Computed properties of Zr5C4N (Immm)

This crystal was modelled from Ti5C4N (Immm) by replacing Ti by Zr.

Structure relaxed by r2SCAN in the program VASP. Relaxed separately: PBEsol (GPAW) and the machine-learned potential PET-OMat-S.

Computing times, on virtual CPUs of a shared AMD EPYC server
Method | k-points | One run
r2SCAN (VASP) | 10×10×10 | not given
r2SCAN (GPAW) | 10×10×10 | 65 min on 8 CPUs
PBEsol (GPAW) | 10×10×10 | 16 min on 8 CPUs
SCAN+rVV10 (VASP) | 10×10×10 | not given
PET-OMat-S | n/a | under 1 s on 1 CPU
One run is the wall time to compute the 10-atom cell from scratch, at fixed geometry with those k-points, plus any analysis of its bands, orbitals and charges, which differs between methods.

The formation energy's elemental references include diamond-cubic C. The density of states is a broadened average over interpolated bands, and can be 20% or more from the value at the Fermi level itself.

Property | Method and value
Formation energy (eV/atom) | r2SCAN gives −1.300, PBEsol gives −1.184, PET-OMat-S gives −1.134
Volume per atom (Å³) | r2SCAN gives 12.89, PBEsol gives 12.51, PET-OMat-S gives 12.89
Bulk modulus (GPa) | PET-OMat-S gives 217
Density of states within 0.4 eV of E_F (states/eV per atom) | r2SCAN gives 0.16, PBEsol gives 0.18

It has no band gap in r2SCAN, and the states at the Fermi level are mainly Zr d and C p.

At 0 K, PET-OMat-S finds no imaginary vibration in a supercell of 80 atoms.

data_Zr5C4N
_symmetry_space_group_name_H-M 'Immm'
_symmetry_Int_Tables_number 71
_cell_length_a 3.319
_cell_length_b 4.682
_cell_length_c 16.593
_cell_angle_alpha 90
_cell_angle_beta 90
_cell_angle_gamma 90
loop_
_atom_site_label
_atom_site_fract_x
_atom_site_fract_y
_atom_site_fract_z
C1 0.5 0 0.0988
C2 0 0.5 0.198
N1 0 0.5 0
Zr1 0 0 0
Zr2 0 0 0.2
Zr3 0 0 0.3988